Magnetic moments of HfNiB4 (Pbam)

The starting structure is that of ErRhB4 (Pbam), with Rh replaced by Ni, and Er replaced by Hf.

VASP relaxed the atoms and the lattice in PBE, with PBE PAW potentials (B, Ni_pv, Hf_pv), a 520 eV cutoff, Gaussian smearing of 0.1 eV and 5×3×8 k-points along the computed cell's own vectors. The spins are collinear and spin–orbit coupling is left out, so no moment has an orbital part. An atom's moment is the part within a sphere round it, so the atoms' moments needn't add up to the cell's.

Computing times, on virtual CPUs of a shared server
Method | k-points | Work | Runs | Total CPU time
PBE (VASP) | 5×3×8 | 1 cell of 24 atoms, relaxed | 4 | 1.7 h
A total includes any relaxation, mostly from another method's geometry, and further runs for band edges, spin states, other properties or references, whose cells and meshes can differ.

The PBE formation energy is against the pure elements, each relaxed by the same method, and has no fitted corrections. In a test on known compounds, such values lay typically 0.05 eV per atom from measured enthalpies, and over 0.18 in one case of ten. It doesn't show whether the crystal is stable against other compounds.

The crystal is orthorhombic (Pbam). Its 24-atom cell in extended XYZ format, in Å:
24
Lattice="5.7684 0 0 0 11.1907 0 0 0 3.2677" pbc="T T T"
B 4.553 2.092 0
B 1.215 9.098 0
B 1.669 3.503 0
B 4.099 7.688 0
B 5.003 0.358 0
B 0.766 10.832 0
B 2.118 5.237 0
B 3.65 5.954 0
B 0.149 7.771 0
B 5.62 3.42 0
B 3.033 9.015 0
B 2.736 2.176 0
B 0.676 6.144 0
B 5.092 5.047 0
B 3.56 10.642 0
B 2.208 0.548 0
Ni 3.657 0.996 1.634
Ni 2.111 10.195 1.634
Ni 0.773 4.6 1.634
Ni 4.995 6.591 1.634
Hf 0.726 1.695 1.634
Hf 5.042 9.496 1.634
Hf 3.61 3.901 1.634
Hf 2.158 7.29 1.634

Spin moments in μB, in the same order of atoms:
PBE: 0.00 0.00 0.00 0.00 0.00 0.00 0.00 0.00 0.00 0.00 0.00 0.00 0.00 0.00 0.00 0.00 0.00 0.00 0.00 0.00 0.00 0.00 0.00 0.00

Property | Method and value
Net spin moment of the 24-atom cell | PBE gives 0.00 μB
Formation energy | PBE gives −0.551 eV/atom
Volume | PBE gives 8.79 Å³ per atom

In PBE the state given has no atom with a moment of 0.1 μB or more, and no gap or one of under 0.1 eV. Its spins started with sizes of 1.5 μB on Ni. The crystal was first relaxed from a start with parallel spins, and two other patterns of signs were then tried at that geometry. Both ended with much the same moments as the first. An order that wasn't tried may lie lower. The relaxation kept the symmetry of the atoms and their starting spins. Any distortions of under 0.02 Å were then averaged out.